Crystal record: Zn3V2O8 (Cmce)

The starting structure is Materials Project mp-17545.

Method
VASP relaxed the atoms and the lattice in PBE+U, with PBE PAW potentials (O, V_pv, Zn), a 520 eV cutoff, Gaussian smearing of 0.05 eV, U = 3.25 eV on V d and 4×4×3 k-points along the computed cell's own vectors. r2SCAN was run once at that geometry, with no U, from the same starting spins. The spins are collinear and spin–orbit coupling is left out, so no moment has an orbital part. An atom's moment is the part within a sphere round it, so the atoms' moments needn't add up to the cell's.

Computing times, on virtual CPUs of a shared server
Method | k-points | Work | Runs | Total CPU time
PBE+U (VASP) | 4×4×3 | 1 cell of 26 atoms, relaxed | 5 | 2.4 h
r2SCAN (VASP) | 4×4×3 | 1 cell of 26 atoms, fixed geometry | 1 | 67 min
A total includes any relaxation, mostly from another method's geometry, and further runs for band edges, spin states, other properties or references, whose cells and meshes can differ.

The PBE+U formation energy is against the pure elements, each relaxed by the same method but with no U on V. It includes the fitted corrections of Wang et al. (2021) that the Materials Project uses: −0.687 eV for each O and −1.700 eV for each V. In a test on known compounds, such values lay typically 0.05 eV per atom from measured enthalpies, and over 0.18 in one case of ten. It doesn't show whether the crystal is stable against other compounds.

Results
Net spin moment of the 26-atom cell: PBE+U gives 0.00 μB, r2SCAN gives 0.00 μB
Formation energy: PBE+U gives −2.078 eV/atom
Volume: PBE+U gives 11.71 Å³ per atom

In PBE+U the state given has no atom with a moment of 0.1 μB or more, and a gap at the computed k-points. Its spins started with sizes of 3 μB on V. The crystal was first relaxed from a start with parallel spins, and two other patterns of signs were then tried at that geometry. Both ended with much the same moments as the first. An order that wasn't tried may lie lower. The relaxation kept the symmetry of the atoms and their starting spins. Any distortions of under 0.02 Å were then averaged out.

Structure
The crystal is orthorhombic, Cmce (No. 64), with a = 6.179 Å, b = 11.757 Å, c = 8.378 Å. These and the sites are of the conventional cell, and the computed one has 26 atoms.

Element | Site | Position | Spin moment in PBE+U (μB) | Spin moment in r2SCAN (μB)
O | 16g | 0.2279, 0.3823, 0.0002 | 0.00 | 0.00
O | 8f | 0, 0.4993, 0.2559 | 0.00 | 0.00
O | 8f | 0, 0.2495, 0.2263 | 0.00 | 0.00
V | 8f | 0, 0.3781, 0.1200 | 0.00 | 0.00
Zn | 8e | 1/4, 0.1368, 1/4 | 0.00 | 0.00
Zn | 4a | 0, 0, 0 | 0.00 | 0.00

Experiment
The measured lattice constant a is 6.088 Å (Gopal et al., 1971; one of 2 reports), while PBE+U gives 6.179 Å. The measured lattice constant c is 8.28 Å (Gopal et al., 1971; one of 2 reports), while PBE+U gives 8.378 Å. The measured lattice constant b is 11.489 Å (Gopal et al., 1971; one of 2 reports), while PBE+U gives 11.757 Å.